Relaxed structures: CaCr2B6

One point defect at a time was put into CaCr2B6: B vacancy (site 2 of 2); Cr vacancy; Ca-on-Cr antisite. The perfect cell has 27 atoms. Its lattice was held, and the atoms relaxed.

A neutral B vacancy (site 2 of 2) in CaCr2B6 (Immm), 27-atom cell, spin-polarized, relaxed in r2SCAN:
26
Lattice="0 6.5561 0 4.5436 -3.2781 -4.1347 -4.5436 3.2781 -4.1347" pbc="T T T"
Cr 0 3.232 -6.956
B -1.628 1.706 -6.704
B 1.628 1.706 -6.704
B -1.508 4.823 -6.639
B 1.508 4.823 -6.639
B 0 5.04 -5.761
Cr 1.494 0.047 -5.44
Cr -1.494 6.603 -5.44
B 3.014 -0.896 -4.144
B 0 0.847 -4.069
B 3.032 0.9 -4.126
Ca -1.509 3.261 -4.13
Ca 1.509 3.261 -4.13
B -3.014 5.661 -4.144
B 0 5.663 -4.128
B -3.032 7.456 -4.126
Cr 1.513 -0.005 -2.837
Cr -1.513 6.551 -2.837
B 0 1.574 -2.507
B 0 5.006 -2.478
B -1.524 1.735 -1.635
B 1.524 1.735 -1.635
B -1.503 4.831 -1.614
B 1.503 4.831 -1.614
Cr 0 3.265 -1.284
Ca 0 0.023 -0.015

A neutral B vacancy (site 2 of 2) in CaCr2B6 (Immm), 27-atom cell, spin-polarized, relaxed in PBEsol:
26
Lattice="0 6.5194 0 4.5203 -3.2597 -4.1261 -4.5203 3.2597 -4.1261" pbc="T T T"
Ca 0 0.014 -8.25
Cr 0 3.246 -6.978
B -1.543 1.69 -6.656
B 1.543 1.69 -6.656
B -1.494 4.8 -6.619
B 1.494 4.8 -6.619
B 0 5.001 -5.751
Cr 1.509 0.019 -5.422
Cr -1.509 6.539 -5.422
B 3.005 -0.89 -4.129
B 0 0.847 -4.086
B 3.023 0.898 -4.119
Ca -1.503 3.249 -4.115
Ca 1.503 3.249 -4.115
B -3.005 5.63 -4.129
B 0 5.632 -4.131
B -3.023 7.417 -4.119
Cr 1.518 0 -2.832
Cr -1.518 6.519 -2.832
B 0 1.557 -2.51
B 0 4.985 -2.473
B -1.518 1.732 -1.636
B 1.518 1.732 -1.636
B -1.514 4.8 -1.627
B 1.514 4.8 -1.627
Cr 0 3.257 -1.287

A neutral Cr vacancy in CaCr2B6 (Immm), 27-atom cell, relaxed in r2SCAN:
{"group": "Imm2", "cell": {"a": 6.556, "b": 9.087, "c": 8.269}, "sites": [["B", "4c", 0.1384, 0.5, 0.497], ["B", "4c", 0.2292, 0.5, 0.2973], ["B", "4c", 0.2372, 0.5, 0.6968], ["B", "8e", 0.1318, 0.1625, 0.504], ["B", "8e", 0.2337, 0.1669, 0.6996], ["B", "8e", 0.2349, 0.1669, 0.3024], ["Ca", "2b", 0, 0.5, 0.0006], ["Ca", "4d", 0, 0.1666, 0.9982], ["Cr", "2a", 0, 0, 0.346], ["Cr", "4d", 0, 0.3291, 0.344], ["Cr", "4d", 0, 0.3362, 0.6528]]}

A neutral Cr vacancy in CaCr2B6 (Immm), 27-atom cell, relaxed in PBEsol:
{"group": "Imm2", "cell": {"a": 6.519, "b": 9.041, "c": 8.252}, "sites": [["B", "4c", 0.1386, 0, 0.4967], ["B", "4c", 0.229, 0, 0.2969], ["B", "4c", 0.2374, 0, 0.6963], ["B", "8e", 0.1323, 0.3381, 0.504], ["B", "8e", 0.2331, 0.3327, 0.6997], ["B", "8e", 0.2354, 0.3334, 0.3026], ["Ca", "2a", 0, 0, 0.001], ["Ca", "4d", 0, 0.333, 0.9991], ["Cr", "2b", 0, 0.5, 0.3455], ["Cr", "4d", 0, 0.1638, 0.6526], ["Cr", "4d", 0, 0.1711, 0.3439]]}

A neutral Ca-on-Cr antisite in CaCr2B6 (Immm), 27-atom cell, relaxed in r2SCAN:
{"group": "Imm2", "cell": {"a": 6.556, "b": 9.087, "c": 8.269}, "sites": [["B", "4c", 0.1373, 0.5, 0.497], ["B", "4c", 0.1475, 0.5, 0.2795], ["B", "4c", 0.2377, 0.5, 0.6942], ["B", "8e", 0.1403, 0.1636, 0.5041], ["B", "8e", 0.2376, 0.326, 0.1866], ["B", "8e", 0.2381, 0.1657, 0.3022], ["Ca", "2a", 0, 0, 0.722], ["Ca", "2b", 0, 0.5, 0.9847], ["Ca", "4d", 0, 0.1694, 0.0141], ["Cr", "2a", 0, 0, 0.3502], ["Cr", "4d", 0, 0.3118, 0.347], ["Cr", "4d", 0, 0.3376, 0.654]]}

A neutral Ca-on-Cr antisite in CaCr2B6 (Immm), 27-atom cell, relaxed in PBEsol:
{"group": "Imm2", "cell": {"a": 6.519, "b": 9.041, "c": 8.252}, "sites": [["B", "4c", 0.1381, 0.5, 0.4961], ["B", "4c", 0.1477, 0.5, 0.278], ["B", "4c", 0.2378, 0.5, 0.6939], ["B", "8e", 0.1403, 0.1629, 0.5042], ["B", "8e", 0.2377, 0.3261, 0.1869], ["B", "8e", 0.2386, 0.1654, 0.3027], ["Ca", "2a", 0, 0, 0.7223], ["Ca", "2b", 0, 0.5, 0.9852], ["Ca", "4d", 0, 0.1695, 0.0147], ["Cr", "2a", 0, 0, 0.35], ["Cr", "4d", 0, 0.312, 0.3475], ["Cr", "4d", 0, 0.3373, 0.6535]]}
